Relaxed structures: Al8Te4SeS3

One point defect at a time was put into a sheet of Al8Te4SeS3: Al vacancy (site 3 of 4); Se-on-Te antisite (site 1 of 2). The perfect cell has 32 atoms. Its lattice was held, and the atoms relaxed.

A sheet of Al8Te4SeS3, relaxed in LDA (CP2K):
32
Lattice="-11.4011 6.5824 0 -3.8004 -6.5824 0 0 0 17.944" pbc="T T F"
Se -13.302 1.097 6.444
Se -5.701 1.097 6.444
S -7.601 -2.194 6.595
S -3.8 -2.194 6.595
S -9.501 1.097 6.595
S -1.901 1.097 6.595
S -11.402 4.389 6.595
S -7.601 4.389 6.595
Al -7.563 -4.366 7.535
Al -3.839 -4.366 7.535
Al -9.501 -1.097 7.538
Al -5.701 -1.141 7.535
Al -1.9 -1.097 7.538
Al -11.364 2.217 7.535
Al -7.639 2.216 7.535
Al -9.502 5.442 7.535
Al -7.586 -4.38 10.074
Al -3.814 -4.38 10.074
Al -9.5 -1.098 10.081
Al -5.701 -1.114 10.074
Al -1.899 -1.098 10.081
Al -11.387 2.202 10.074
Al -7.615 2.202 10.074
Al -9.501 5.469 10.074
Te -13.301 1.097 11.424
Te -5.701 1.097 11.424
Te -11.399 -2.193 11.464
Te -7.602 -2.193 11.465
Te -3.798 -2.193 11.464
Te -9.501 1.095 11.464
Te -1.9 1.095 11.464
Te -11.402 4.389 11.465

A neutral Al vacancy (site 3 of 4) in a sheet of Al8Te4SeS3, 32-atom cell, spin-polarized, relaxed in r2SCAN (VASP):
31
Lattice="-11.5775 6.6843 0 -3.8592 -6.6843 0 0 0 17.944" pbc="T T F"
Se -13.341 1.018 6.216
S -9.489 1.033 6.488
S -11.561 4.447 6.459
S -7.568 4.359 6.488
S -7.574 -2.311 6.741
Se -5.621 1.017 6.658
S -5.589 -5.594 6.917
S -3.739 -2.389 6.917
Al -11.388 2.216 7.292
Al -9.543 5.412 7.292
Al -9.552 -1.169 7.489
Al -7.682 2.207 7.517
Al -3.553 -4.633 7.551
Al -1.796 -1.191 7.707
Al -7.564 -4.46 7.773
Al -5.709 -1.246 7.773
Al -11.693 2.325 9.81
Al -9.79 5.621 9.81
Al -9.66 -1.107 10.06
Te -14.283 1.562 10.084
Al -7.921 2.345 10.08
Al -7.706 -4.457 10.344
Al -5.782 -1.125 10.344
Al -2.018 -1.063 10.278
Te -11.748 -2.017 11.355
Te -9.916 1.156 11.355
Te -11.562 4.447 11.383
Te -6.004 1.238 11.501
Te -7.832 -2.162 11.614
Te -3.879 -2.105 11.8
Te -2.047 1.07 11.8

A neutral Al vacancy (site 3 of 4) in a sheet of Al8Te4SeS3, 32-atom cell, spin-polarized, relaxed in PBEsol (VASP):
31
Lattice="-11.4689 6.6216 0 -3.823 -6.6216 0 0 0 17.944" pbc="T T F"
Se -13.212 1.007 6.223
S -11.45 4.403 6.412
S -9.397 1.019 6.463
S -7.492 4.318 6.463
Se -5.572 1.01 6.622
S -7.5 -2.291 6.689
S -5.543 -5.546 6.892
S -3.703 -2.359 6.892
Al -11.272 2.204 7.31
Al -9.456 5.349 7.31
Al -9.456 -1.162 7.485
Al -7.613 2.188 7.523
Al -3.522 -4.588 7.577
Al -1.756 -1.193 7.702
Al -7.498 -4.414 7.765
Al -5.661 -1.232 7.765
Al -11.585 2.319 9.828
Al -9.712 5.563 9.828
Al -9.552 -1.107 10.054
Te -14.188 1.57 10.114
Al -7.87 2.337 10.082
Al -7.637 -4.407 10.331
Al -5.737 -1.115 10.331
Al -1.981 -1.063 10.268
Te -11.633 -1.986 11.387
Te -9.831 1.135 11.387
Te -5.954 1.231 11.52
Te -11.445 4.4 11.453
Te -7.757 -2.143 11.655
Te -3.841 -2.117 11.783
Te -1.999 1.075 11.783

A neutral Al vacancy (site 3 of 4) in a sheet of Al8Te4SeS3, 32-atom cell, spin-polarized, relaxed in LDA (CP2K):
31
Lattice="-11.4011 6.5824 0 -3.8004 -6.5824 0 0 0 17.944" pbc="T T F"
Se -13.138 1.003 6.242
S -11.387 4.38 6.448
S -9.34 1.015 6.489
S -7.45 4.29 6.489
Se -5.537 1.003 6.638
S -7.459 -2.276 6.72
S -5.511 -5.509 6.91
S -3.685 -2.347 6.91
Al -11.21 2.187 7.325
Al -9.399 5.323 7.325
Al -9.405 -1.152 7.506
Al -7.563 2.172 7.543
Al -3.502 -4.561 7.59
Al -1.757 -1.18 7.722
Al -7.458 -4.389 7.781
Al -5.628 -1.22 7.781
Al -11.512 2.301 9.813
Al -9.648 5.528 9.813
Al -9.508 -1.093 10.045
Te -14.086 1.55 10.104
Al -7.802 2.311 10.075
Al -7.591 -4.38 10.319
Al -5.702 -1.11 10.319
Al -1.983 -1.049 10.259
Te -11.566 -1.983 11.356
Te -9.766 1.134 11.356
Te -11.387 4.38 11.406
Te -5.905 1.215 11.5
Te -7.715 -2.128 11.611
Te -3.824 -2.115 11.751
Te -1.981 1.078 11.751

A neutral Se-on-Te antisite (site 1 of 2) in a sheet of Al8Te4SeS3, 32-atom cell, relaxed in r2SCAN (VASP):
32
Lattice="-11.5775 6.6843 0 -3.8592 -6.6843 0 0 0 17.944" pbc="T T F"
Se -13.506 1.114 6.416
Se -5.791 1.115 6.494
S -5.791 -5.566 6.606
S -7.718 -2.228 6.617
S -3.864 -2.228 6.606
S -9.647 1.113 6.62
S -11.577 4.456 6.607
S -7.717 4.456 6.62
Al -7.671 -4.429 7.537
Al -3.888 -4.439 7.504
Al -5.789 -1.169 7.537
Al -9.646 -1.115 7.534
Al -1.932 -1.113 7.514
Al -11.551 2.246 7.51
Al -7.767 2.256 7.543
Al -9.65 5.538 7.51
Al -3.799 -4.491 10.074
Al -7.679 -4.442 10.109
Al -5.781 -1.155 10.109
Al -13.513 -1.055 10.08
Al -9.641 -1.118 10.11
Al -1.932 -1.112 10.086
Al -11.632 2.204 10.08
Al -7.764 2.254 10.115
Se -13.507 1.114 11.174
Te -5.788 1.114 11.428
Te -11.577 4.456 11.447
Te -5.739 -5.577 11.469
Te -3.828 -2.267 11.469
Te -11.603 -2.186 11.478
Te -7.72 -2.227 11.503
Te -9.697 1.114 11.478

A neutral Se-on-Te antisite (site 1 of 2) in a sheet of Al8Te4SeS3, 32-atom cell, relaxed in PBEsol (VASP):
32
Lattice="-11.4689 6.6216 0 -3.823 -6.6216 0 0 0 17.944" pbc="T T F"
Se -13.38 1.104 6.386
Se -5.736 1.104 6.471
S -5.735 -5.515 6.571
S -11.466 -2.206 6.583
S -7.648 -2.206 6.577
S -3.826 -2.208 6.571
S -9.558 1.101 6.583
S -11.468 4.414 6.579
Al -7.593 -4.383 7.538
Al -3.852 -4.398 7.509
Al -5.736 -1.165 7.538
Al -9.555 -1.105 7.532
Al -1.915 -1.102 7.514
Al -11.442 2.222 7.514
Al -7.699 2.238 7.543
Al -9.557 5.487 7.514
Al -7.596 -4.392 10.107
Al -3.767 -4.447 10.079
Al -5.729 -1.158 10.107
Al -9.548 -1.109 10.107
Al -1.921 -1.098 10.085
Al -13.383 -1.047 10.083
Al -11.52 2.181 10.083
Al -7.7 2.239 10.112
Se -13.381 1.104 11.216
Te -5.733 1.103 11.436
Te -5.686 -5.525 11.505
Te -11.491 -2.164 11.511
Te -7.651 -2.204 11.541
Te -3.793 -2.246 11.505
Te -9.605 1.101 11.511
Te -11.47 4.415 11.473

A neutral Se-on-Te antisite (site 1 of 2) in a sheet of Al8Te4SeS3, 32-atom cell, relaxed in LDA (CP2K):
32
Lattice="-11.4011 6.5824 0 -3.8004 -6.5824 0 0 0 17.944" pbc="T T F"
Se -13.301 1.097 6.406
Se -5.702 1.098 6.486
S -5.702 -5.482 6.599
S -11.4 -2.194 6.612
S -7.601 -2.194 6.609
S -3.804 -2.195 6.599
S -9.5 1.096 6.612
S -11.4 4.388 6.602
Al -3.825 -4.374 7.525
Al -1.903 -1.096 7.534
Al -11.378 2.209 7.531
Al -9.502 5.458 7.531
Al -7.555 -4.362 7.556
Al -5.701 -1.15 7.556
Al -9.499 -1.098 7.553
Al -7.647 2.221 7.562
Al -7.56 -4.373 10.097
Al -3.741 -4.423 10.065
Al -9.493 -1.102 10.097
Al -5.694 -1.141 10.097
Al -1.906 -1.094 10.074
Al -13.307 -1.038 10.07
Al -11.455 2.169 10.07
Al -7.647 2.221 10.103
Se -13.302 1.097 11.193
Te -5.699 1.096 11.42
Te -11.402 4.389 11.442
Te -5.652 -5.492 11.467
Te -11.425 -2.152 11.474
Te -7.603 -2.193 11.5
Te -3.77 -2.233 11.467
Te -9.549 1.097 11.474
